Pb3ZnSTe2Se (Pm)

This crystal was derived from Pb3ZnSTe3 (Amm2; itself made from PbTe by substitution) by replacing 33.3% of the Te by Se in an ordered pattern.

VASP relaxed the cell in PBEsol, with PBE PAW potentials (S, Zn, Se, Te, Pb_d), a 450 eV cutoff, Gaussian smearing of 0.02 eV. A copy was also relaxed with the hybrid HSE06 (VASP).

Computing times, on virtual CPUs of a shared Intel Xeon server
Method | k-points | One run
PBEsol (VASP) | 6×4×4 | not given
r2SCAN (GPAW) | 6×4×4 | 4.7 min on 8 CPUs
HSE12 (VASP) | 4×2×2 | not given
HSE06 (VASP) | 4×2×2 | not given
One run is the wall time to compute the 8-atom cell from scratch, at fixed geometry with those k-points, plus any analysis of its bands, orbitals and charges, which differs between methods. Semilocal runs correct the energies, forces and stresses of HSE12 (VASP) and HSE06 (VASP) for a coarse k-mesh, and a single run's time leaves them out.

Spin-orbit coupling is left out of the properties listed below, though the crystal holds Pb and Te. The formation energy's elemental references include the S8 molecule. The HSE06 k-mesh is coarse, which can put its gap about 0.05 eV off.

The crystal is monoclinic (Pm). Its primitive cell in JSON:
{"lattice_angstrom": [[4.3542, 0.0, 0.0], [0.0, 5.8327, 4.5354], [0.0, -5.9483, 4.6707]], "species": ["S", "Zn", "Se", "Te", "Te", "Pb", "Pb", "Pb"], "fractional": [[0.5, 0.4502, 0.4482], [0.0, 0.812, 0.8337], [0.0, 0.5214, 0.9446], [0.5, 0.9921, 0.983], [0.0, 0.9491, 0.5168], [0.5, 0.7289, 0.2573], [0.5, 0.2917, 0.7438], [0.0, 0.2545, 0.2726]]}

Property | Method and value
Band gap (eV) | PBEsol gives 0.46, HSE06 gives 1.22
Formation energy (eV/atom) | PBEsol gives −0.377, HSE06 gives −0.480
Volume per atom (Å³) | PBEsol gives 29.51, HSE06 gives 31.28
Bulk modulus (GPa) | PBEsol gives 32

In PBEsol the gap is direct; the valence edge is mainly Pb s and Te p. GAM in the program VASP has no result, as its relaxation didn't settle in 14 steps.

At 0 K, PBEsol finds no imaginary vibration at the zone centre. Its PBEsol energy of mixing from Pb3ZnSTe3 and Pb3ZnSSe3 in the Amm2 structure is +12 meV/atom.